Relaxed structures: GeSi5C5Sn

One point defect at a time was put into GeSi5C5Sn: C vacancy (site 3 of 3); Ge-on-Si antisite (next to 3 C and 1 Ge). The perfect cell has 36 atoms. Its lattice was held, and the atoms relaxed.

GeSi5C5Sn (Cm), relaxed in PBEsol (GPAW):
{"group": "Cm", "cell": {"a": 5.671, "b": 9.972, "c": 5.722, "beta": 109.63}, "sites": [["C", "2a", 0.1569, 0, 0.4618], ["C", "4b", 0.1593, 0.1826, 0.0111], ["C", "4b", 0.1711, 0.3261, 0.5062], ["Ge", "2a", 0.1923, 0.5, 0.0031], ["Si", "2a", 0.3006, 0.5, 0.416], ["Si", "4b", 0.2899, 0.1691, 0.3703], ["Si", "4b", 0.308, 0.3092, 0.8664], ["Sn", "2a", 0.2437, 0, 0.8613]]}

A neutral C vacancy (site 3 of 3) in GeSi5C5Sn (Cm), 36-atom cell, relaxed in PBEsol (GPAW):
35
Lattice="-0.9295 -4.9859 -5.3865 -0.9295 4.9859 -5.3865 7.5774 0 -5.4116" pbc="T T T"
C 3.755 0 -13.355
Si 5.683 0 -13.046
C 5.76 -3.229 -10.854
C 5.76 3.229 -10.854
C 2.945 -1.821 -10.847
Ge 5.552 0 -10.808
C 2.945 1.821 -10.847
Ge 0.064 0 -10.677
Si 4.678 -1.935 -10.086
Si 4.678 1.935 -10.086
Sn 2.349 0 -9.766
C 1.915 -3.234 -8.136
C 4.851 -1.788 -8.146
C -0.973 -1.728 -8.083
C -0.973 1.728 -8.083
C 4.851 1.788 -8.146
C 1.915 3.234 -8.136
Si 4.06 0 -7.912
Si 3.822 -3.29 -7.386
Si 6.669 -1.689 -7.391
Si 6.669 1.689 -7.391
Si 3.822 3.29 -7.386
Si 0.844 -1.763 -7.322
Si 0.844 1.763 -7.322
Ge 3.402 0 -5.724
C 0.97 -1.878 -5.409
C 0.97 1.878 -5.409
Sn 5.692 0 -4.762
Si 2.728 -1.92 -4.704
Si 2.728 1.92 -4.704
Si -0.128 -3.148 -4.626
Sn 0.264 0 -4.635
Si -0.128 3.148 -4.626
C 0.044 0 -2.461
Si 1.973 0 -2.192

A neutral Ge-on-Si antisite (next to 3 C and 1 Ge) in GeSi5C5Sn (Cm), 36-atom cell, relaxed in PBEsol (GPAW):
36
Lattice="-0.9295 -4.9859 -5.3865 -0.9295 4.9859 -5.3865 7.5774 0 -5.4116" pbc="T T T"
C 3.732 0 -13.287
Ge 5.76 0 -13.009
C 5.768 -3.17 -10.852
C 5.768 3.17 -10.852
C 2.927 -1.824 -10.846
Ge -0.112 0 -10.787
C 2.927 1.824 -10.846
Ge 5.557 0 -10.744
Si 4.639 -1.918 -10.066
Si 4.639 1.918 -10.066
Sn 2.167 0 -10.045
C 1.902 -3.256 -8.124
C -0.896 -1.801 -8.13
C 4.733 -1.739 -8.127
C 4.733 1.739 -8.127
C -0.896 1.801 -8.13
C 1.902 3.256 -8.124
C 1.89 0 -7.895
Si 3.822 0 -7.65
Si 3.791 -3.301 -7.394
Si 0.976 -1.697 -7.399
Si 6.644 -1.67 -7.403
Si 0.976 1.697 -7.399
Si 6.644 1.67 -7.403
Si 3.791 3.301 -7.394
C 1.026 -1.817 -5.465
C 1.026 1.817 -5.465
Ge 3.653 0 -5.43
Si -0.089 -3.073 -4.675
Si 2.739 -1.898 -4.679
Sn 5.917 0 -4.654
Si 2.739 1.898 -4.679
Si -0.089 3.073 -4.675
Sn 0.273 0 -4.643
C -0.007 0 -2.488
Si 1.925 0 -2.241
